Computed properties of CdBiP (C2)

This crystal was derived from CdSbP (C2) by replacing Sb by Bi.

We optimised the atoms and lattice with plane-wave r2SCAN in VASP, keeping the symmetry. For comparison we relaxed it with PBEsol (GPAW), the machine-learned potential PET-OMat-S and LDA (VASP).

Computing times, on virtual CPUs of a shared AMD EPYC server
Method | k-points | One run
r2SCAN (VASP) | 9×9×6 | not given
r2SCAN (GPAW) | 9×9×6 | 11 min on 8 CPUs
PBEsol (GPAW) | 9×9×6 | 3 min on 8 CPUs
LDA (VASP) | 9×9×6 | not given
LAK (VASP) | 9×9×6 | not given
HSE06 (VASP) | 8×8×6 | not given
PET-OMat-S | n/a | under 1 s on 1 CPU
One run is the wall time to compute the 6-atom cell from scratch, at fixed geometry with those k-points, plus any analysis of its bands, orbitals and charges, which differs between methods. HSE06 (VASP) takes its exact exchange from every second k-point along each axis.

The formation energy's elemental references include orthorhombic P. The density of states is a broadened average over interpolated bands, and can be 20% or more from the value at the Fermi level itself.

The crystal is monoclinic (C2). Its primitive cell in extended XYZ format, in Å:
6
Lattice="2.412 -5.8814 -0.0019 2.412 5.8814 -0.0019 -2.2646 0 5.943" pbc="T T T"
P 2.939 -1.668 0.966
P -0.38 -1.668 4.973
Cd 2.412 5.824 -0.002
Cd 1.28 -2.162 2.97
Bi 0.779 1.904 4.587
Bi 1.781 1.904 1.352

At 0 K, PET-OMat-S finds no imaginary vibration in a supercell of 48 atoms.

Property | Method and value
Formation energy (eV/atom) | r2SCAN gives 0.015, PBEsol gives 0.062, PET-OMat-S gives 0.065, LDA gives 0.080
Volume per atom (Å³) | r2SCAN gives 28.09, PBEsol gives 26.75, PET-OMat-S gives 29.05, LDA gives 26.10
Bulk modulus (GPa) | PET-OMat-S gives 28
Density of states at E_F (states/eV per atom) | r2SCAN gives 0.03, PBEsol gives 0.05, LDA gives 0.06

It has no band gap in r2SCAN.